Relaxed structures: Ru3IrO8

In Ru3IrO8, one Ru atom in 6 (site 1 of 3) was replaced by Cr, Fe or Sb. All runs used one cell of 24 atoms, in which the atoms and the lattice relaxed.

Ru3IrO8 (Pmmm), relaxed in LAK (VASP):
{"group": "Pmmm", "cell": {"a": 3.17, "b": 6.412, "c": 6.421}, "sites": [["Ir", "1f", 0.5, 0.5, 0], ["O", "2m", 0, 0.3058, 0], ["O", "2n", 0, 0.1943, 0.5], ["O", "2s", 0.5, 0, 0.1952], ["O", "2t", 0.5, 0.5, 0.3076], ["Ru", "1a", 0, 0, 0], ["Ru", "1d", 0.5, 0, 0.5], ["Ru", "1g", 0, 0.5, 0.5]]}

Fe substituting for Ru (site 1 of 3) in Ru3IrO8 (Pmmm), 1 in 6, spin-polarized, relaxed in PBE (VASP):
{"group": "Cmmm", "cell": {"a": 6.229, "b": 12.759, "c": 6.362}, "sites": [["Fe", "2a", 0, 0, 0], ["Ir", "4e", 0.25, 0.25, 0], ["O", "4i", 0, 0.1499, 0], ["O", "4i", 0, 0.3476, 0], ["O", "4j", 0, 0.0977, 0.5], ["O", "4j", 0, 0.4033, 0.5], ["O", "8m", 0.25, 0.25, 0.3077], ["O", "8o", 0.2445, 0, 0.1917], ["Ru", "2b", 0, 0.5, 0], ["Ru", "4h", 0.2476, 0, 0.5], ["Ru", "4j", 0, 0.2507, 0.5]]}

Sb substituting for Ru (site 1 of 3) in Ru3IrO8 (Pmmm), 1 in 6, relaxed in PBE (VASP):
{"group": "Cmmm", "cell": {"a": 6.319, "b": 12.896, "c": 6.455}, "sites": [["Ir", "4e", 0.25, 0.25, 0], ["O", "4i", 0, 0.1546, 0], ["O", "4i", 0, 0.3474, 0], ["O", "4j", 0, 0.0965, 0.5], ["O", "4j", 0, 0.4036, 0.5], ["O", "8m", 0.25, 0.25, 0.3079], ["O", "8o", 0.2458, 0.5, 0.1945], ["Ru", "2b", 0, 0.5, 0], ["Ru", "4h", 0.2496, 0.5, 0.5], ["Ru", "4j", 0, 0.2511, 0.5], ["Sb", "2a", 0, 0, 0]]}

Sb substituting for Ru (site 1 of 3) in Ru3IrO8 (Pmmm), 1 in 6, relaxed in LAK (VASP):
{"group": "Cmmm", "cell": {"a": 6.344, "b": 12.901, "c": 6.478}, "sites": [["Ir", "4e", 0.25, 0.25, 0], ["O", "4i", 0, 0.1526, 0], ["O", "4i", 0, 0.347, 0], ["O", "4j", 0, 0.0969, 0.5], ["O", "4j", 0, 0.4033, 0.5], ["O", "8m", 0.25, 0.25, 0.3066], ["O", "8o", 0.2472, 0, 0.1927], ["Ru", "2b", 0, 0.5, 0], ["Ru", "4h", 0.2494, 0, 0.5], ["Ru", "4j", 0, 0.2508, 0.5], ["Sb", "2a", 0, 0, 0]]}
